Crystal record: Ag3InGa2Se6 (C2/m)

Ag3InGa2Se6 was built from AgInSe2 (R-3m) by replacing 66.7% of the In by Ga in an ordered pattern.

Structure relaxed by PBEsol in the program VASP. Also run on that structure: the hybrid HSE06 (VASP). Relaxed separately: the machine-learned potential PET-OMAD-S.

Computing times, on virtual CPUs of a shared Intel Xeon server
Method | k-points | One run
PBEsol (VASP) | 6×6×5 | 4.2 min on 2 CPUs
r2SCAN (VASP) | 6×6×5 | 2.3 min on 12 CPUs
HSE06 (VASP) | 6×6×6 | 2.3 h on 16 CPUs
PET-OMAD-S | n/a | under 1 s on 1 CPU
One run is the wall time to compute the 12-atom cell from scratch, at fixed geometry with those k-points, plus any analysis of its bands, orbitals and charges, which differs between methods. HSE06 (VASP) takes its exact exchange from every second k-point along each axis.

HSE06 tends to make a metal's bands too wide and its moments too large, so a GGA is often nearer to measurement. The density of states is a broadened average over interpolated bands, and can be 20% or more from the value at the Fermi level itself. The k-mesh alone can make changes of about 3% in the density of states, so its trend here is hardly resolved.

Property | PBEsol | HSE06 | PET-OMAD-S
Formation energy (eV/atom) | −0.298 | n/a | −0.296
Volume per atom (Å³) | 20.33 | n/a | 20.34
Bulk modulus (GPa) | n/a | n/a | 72
Density of states within 0.4 eV of E_F (states/eV per atom) | 0.35 | 0.21 | n/a

It has no band gap in PBEsol, and the states at the Fermi level are mainly Se p and Ag d. It has none in HSE06 either.

A sample of this composition has been made, with a cell that fits I-42d (Marenkin et al., 2003).

At 0 K, PET-OMAD-S finds no imaginary vibration at the zone centre. Its PBEsol energy of mixing from AgInSe2 and AgGaSe2 in the R-3m structure is +6 meV/atom.

The crystal is monoclinic (C2/m). Its primitive cell in POSCAR format:
Ag3InGa2Se6
1.0
5.7541 -3.3221 -0.0083
-5.7489 -3.3132 0.0041
1.9249 -1.1114 -6.395
Se Ag Ga In
6 3 2 1
Direct
0.5943 0.6812 0.263
0.8968 0.3333 0.2621
0.2465 0.9855 0.263
0.0868 0.6812 0.737
0.4365 0.3333 0.7379
0.739 0.9855 0.737
0.0056 0.0112 0
0.3278 0.6555 0
0.6667 0.3333 0
0.4975 0.9951 0.5
0.8358 0.6716 0.5
0.1667 0.3333 0.5